Relaxed structures: MnPt4Zn3

In MnPt4Zn3, every Zn atom was replaced by Li, Cu or Cd. Each began in the structure of MnPt4Zn3, and the atoms and the lattice relaxed within its symmetry.

MnPt4Li3 (Pmmm), spin-polarized, relaxed in PBEsol:
{"group": "Pmmm", "cell": {"a": 3.579, "b": 3.881, "c": 7.692}, "sites": [["Li", "1c", 0, 0, 0.5], ["Li", "2r", 0, 0.5, 0.2571], ["Mn", "1a", 0, 0, 0], ["Pt", "1f", 0.5, 0.5, 0], ["Pt", "1h", 0.5, 0.5, 0.5], ["Pt", "2s", 0.5, 0, 0.252]]}

MnPt4Li3 (Pmmm), spin-polarized, relaxed in HSE06:
{"group": "Pmmm", "cell": {"a": 3.666, "b": 3.946, "c": 7.708}, "sites": [["Li", "1c", 0, 0, 0.5], ["Li", "2r", 0, 0.5, 0.2612], ["Mn", "1a", 0, 0, 0], ["Pt", "1f", 0.5, 0.5, 0], ["Pt", "1h", 0.5, 0.5, 0.5], ["Pt", "2s", 0.5, 0, 0.2551]]}

MnPt4Cu3 (Pmmm), spin-polarized, relaxed in PBEsol:
{"group": "Pmmm", "cell": {"a": 3.573, "b": 3.88, "c": 7.749}, "sites": [["Cu", "1c", 0, 0, 0.5], ["Cu", "2r", 0, 0.5, 0.2525], ["Mn", "1a", 0, 0, 0], ["Pt", "1f", 0.5, 0.5, 0], ["Pt", "1h", 0.5, 0.5, 0.5], ["Pt", "2s", 0.5, 0, 0.2497]]}

MnPt4Cu3 (Pmmm), spin-polarized, relaxed in HSE06:
{"group": "Pmmm", "cell": {"a": 3.673, "b": 3.904, "c": 7.813}, "sites": [["Cu", "1c", 0, 0, 0.5], ["Cu", "2r", 0, 0.5, 0.2559], ["Mn", "1a", 0, 0, 0], ["Pt", "1f", 0.5, 0.5, 0], ["Pt", "1h", 0.5, 0.5, 0.5], ["Pt", "2s", 0.5, 0, 0.2528]]}

MnPt4Cd3 (Pmmm), spin-polarized, relaxed in PBEsol:
{"group": "Pmmm", "cell": {"a": 3.768, "b": 4.144, "c": 8.244}, "sites": [["Cd", "1c", 0, 0, 0.5], ["Cd", "2r", 0, 0.5, 0.2466], ["Mn", "1a", 0, 0, 0], ["Pt", "1f", 0.5, 0.5, 0], ["Pt", "1h", 0.5, 0.5, 0.5], ["Pt", "2s", 0.5, 0, 0.2371]]}

MnPt4Cd3 (Pmmm), spin-polarized, relaxed in HSE06:
{"group": "Pmmm", "cell": {"a": 3.748, "b": 4.226, "c": 8.411}, "sites": [["Cd", "1c", 0, 0, 0.5], ["Cd", "2r", 0, 0.5, 0.248], ["Mn", "1a", 0, 0, 0], ["Pt", "1f", 0.5, 0.5, 0], ["Pt", "1h", 0.5, 0.5, 0.5], ["Pt", "2s", 0.5, 0, 0.2401]]}

MnPt4Cd3 (Pmmm), held on the lattice of MnPt4Zn3, spin-polarized, relaxed in r2SCAN:
{"group": "Pmmm", "cell": {"a": 3.506, "b": 4.053, "c": 8.078}, "sites": [["Cd", "1c", 0, 0, 0.5], ["Cd", "2r", 0, 0.5, 0.2478], ["Mn", "1a", 0, 0, 0], ["Pt", "1f", 0.5, 0.5, 0], ["Pt", "1h", 0.5, 0.5, 0.5], ["Pt", "2s", 0.5, 0, 0.2397]]}

MnPt4Cd3 (Pmmm), held on the lattice of MnPt4Zn3, spin-polarized, relaxed in PBEsol:
{"group": "Pmmm", "cell": {"a": 3.506, "b": 4.011, "c": 7.995}, "sites": [["Cd", "1c", 0, 0, 0.5], ["Cd", "2r", 0, 0.5, 0.247], ["Mn", "1a", 0, 0, 0], ["Pt", "1f", 0.5, 0.5, 0], ["Pt", "1h", 0.5, 0.5, 0.5], ["Pt", "2s", 0.5, 0, 0.2388]]}

MnPt4Cd3 (Pmmm), held on the lattice of MnPt4Zn3, spin-polarized, relaxed in HSE06:
{"group": "Pmmm", "cell": {"a": 3.5, "b": 4.079, "c": 8.14}, "sites": [["Cd", "1c", 0, 0, 0.5], ["Cd", "2r", 0, 0.5, 0.2481], ["Mn", "1a", 0, 0, 0], ["Pt", "1f", 0.5, 0.5, 0], ["Pt", "1h", 0.5, 0.5, 0.5], ["Pt", "2s", 0.5, 0, 0.241]]}
